Trigonal HfV3Ga2C2 from first principles

HfV3Ga2C2 was built from HfV3Al2C2 (P3m1; itself made from TiNb3Al2C2 by substitution) by replacing Al by Ga.

The geometry is from r2SCAN (our DFT code, 500 eV cutoff) under symmetry constraints. Values from the hybrid HSE06 (our DFT code) follow a separate relaxation.

Computing times, on virtual CPUs of a shared Intel Xeon server
Method | k-points | One run
r2SCAN (our DFT code) | 13×13×3 | 1.7 min on 1 CPU
mBEEF (VASP) | 13×13×3 | not given
r2SCAN+SOC (our DFT code) | 13×13×3 | 3.2 min on 2 CPUs
HSE06 (our DFT code) | 11×11×3 | 2.2 min on 6 CPUs
One run is the wall time to compute the 8-atom cell from scratch, at fixed geometry with those k-points, plus any analysis of its bands, orbitals and charges, which differs between methods.

The formation energy's elemental references include diamond-cubic C. The resistivity is only the part that phonons cause in a perfect, ordered crystal, by the Boltzmann equation with harmonic phonons and no thermal expansion. In tests, half of 74 compounds measured 1.1 to 2 times r2SCAN's value, or 1.2 to 2.1 times PBEsol's, in part from their defects. A quarter measured more, carbides often several times as much, and a few about a third less than was computed. Spin-orbit coupling is left out, and can matter with Hf: in tests with Ta, W, Re, Ir and Pt, leaving it out put the resistivity 4 to 36% low. The mean over directions is the inverse of the mean conductivity, and is near a polycrystal's value. HSE06 tends to make a metal's bands too wide and its moments too large, so a GGA is often nearer to measurement.

{"space_group": "P3m1 (No. 156)", "abc_angstrom": [3.01, 3.01, 13.11], "angles": [90, 90, 120], "sites": [["C", "1c", 0.6667, 0.3333, 0.5178], ["C", "1c", 0.6667, 0.3333, 0.995], ["Ga", "1b", 0.3333, 0.6667, 0.7557], ["Ga", "1a", 0, 0, 0.2335], ["V", "1a", 0, 0, 0.5974], ["V", "1a", 0, 0, 0.9139], ["V", "1b", 0.3333, 0.6667, 0.0752], ["Hf", "1b", 0.3333, 0.6667, 0.4116]]}

Formation energy (eV/atom): r2SCAN gives −0.615, HSE06 gives −0.623
Volume per atom (Å³): r2SCAN gives 12.86, HSE06 gives 12.70
Resistivity from phonons at 300 K (mean over directions), in μΩ cm: r2SCAN gives 46.9

It has no band gap in r2SCAN, and the states at the Fermi level are mainly V d. It has none in HSE06 either.

At 0 K, r2SCAN finds no imaginary vibration in a supercell of 400 atoms.